Relaxed structures: In4GaAsSb4

In In4GaAsSb4, every As atom was replaced by N or P. Each began in the structure of In4GaAsSb4, and the atoms and the lattice relaxed within its symmetry.

In4GaAsSb4 (Imm2), relaxed in PBEsol (Quantum ESPRESSO):
{"group": "Imm2", "cell": {"a": 4.489, "b": 4.49, "c": 31.736}, "sites": [["As", "2a", 0, 0, 0.5525], ["Ga", "2b", 0, 0.5, 0.1972], ["In", "2b", 0, 0.5, 0.0066], ["In", "2b", 0, 0.5, 0.4015], ["In", "2b", 0, 0.5, 0.5984], ["In", "2b", 0, 0.5, 0.7963], ["Sb", "2a", 0, 0, 0.1512], ["Sb", "2a", 0, 0, 0.3489], ["Sb", "2a", 0, 0, 0.7434], ["Sb", "2a", 0, 0, 0.954]]}

In4GaAsSb4 (Imm2), relaxed in N12 (VASP):
{"group": "Imm2", "cell": {"a": 4.498, "b": 4.498, "c": 31.813}, "sites": [["As", "2a", 0, 0, 0.5525], ["Ga", "2b", 0, 0.5, 0.1972], ["In", "2b", 0, 0.5, 0.0066], ["In", "2b", 0, 0.5, 0.4016], ["In", "2b", 0, 0.5, 0.5983], ["In", "2b", 0, 0.5, 0.7963], ["Sb", "2a", 0, 0, 0.1511], ["Sb", "2a", 0, 0, 0.3489], ["Sb", "2a", 0, 0, 0.7435], ["Sb", "2a", 0, 0, 0.954]]}

In4GaPSb4 (Imm2), relaxed in PBEsol (Quantum ESPRESSO):
{"group": "Imm2", "cell": {"a": 4.456, "b": 4.457, "c": 31.534}, "sites": [["Ga", "2b", 0, 0.5, 0.1958], ["In", "2b", 0, 0.5, 0.0093], ["In", "2b", 0, 0.5, 0.4029], ["In", "2b", 0, 0.5, 0.5957], ["In", "2b", 0, 0.5, 0.7962], ["P", "2a", 0, 0, 0.5525], ["Sb", "2a", 0, 0, 0.1493], ["Sb", "2a", 0, 0, 0.3495], ["Sb", "2a", 0, 0, 0.7426], ["Sb", "2a", 0, 0, 0.9561]]}

In4GaPSb4 (Imm2), relaxed in N12 (VASP):
{"group": "Imm2", "cell": {"a": 4.459, "b": 4.46, "c": 31.585}, "sites": [["Ga", "2a", 0, 0, 0.1956], ["In", "2a", 0, 0, 0.0096], ["In", "2a", 0, 0, 0.4031], ["In", "2a", 0, 0, 0.5954], ["In", "2a", 0, 0, 0.7963], ["P", "2b", 0, 0.5, 0.5525], ["Sb", "2b", 0, 0.5, 0.1489], ["Sb", "2b", 0, 0.5, 0.3497], ["Sb", "2b", 0, 0.5, 0.7426], ["Sb", "2b", 0, 0.5, 0.9563]]}

In4GaPSb4 (Imm2), relaxed in r2SCAN (VASP):
{"group": "Imm2", "cell": {"a": 4.482, "b": 4.484, "c": 31.754}, "sites": [["Ga", "2a", 0, 0, 0.1958], ["In", "2a", 0, 0, 0.0092], ["In", "2a", 0, 0, 0.4029], ["In", "2a", 0, 0, 0.5958], ["In", "2a", 0, 0, 0.7962], ["P", "2b", 0, 0.5, 0.5526], ["Sb", "2b", 0, 0.5, 0.1493], ["Sb", "2b", 0, 0.5, 0.3495], ["Sb", "2b", 0, 0.5, 0.7426], ["Sb", "2b", 0, 0.5, 0.956]]}

In4GaPSb4 (Imm2), relaxed in LDA (SIESTA):
{"group": "Imm2", "cell": {"a": 4.438, "b": 4.439, "c": 31.373}, "sites": [["Ga", "2a", 0, 0, 0.1959], ["In", "2a", 0, 0, 0.009], ["In", "2a", 0, 0, 0.4029], ["In", "2a", 0, 0, 0.5959], ["In", "2a", 0, 0, 0.7963], ["P", "2b", 0, 0.5, 0.5525], ["Sb", "2b", 0, 0.5, 0.1493], ["Sb", "2b", 0, 0.5, 0.3496], ["Sb", "2b", 0, 0.5, 0.7428], ["Sb", "2b", 0, 0.5, 0.9559]]}
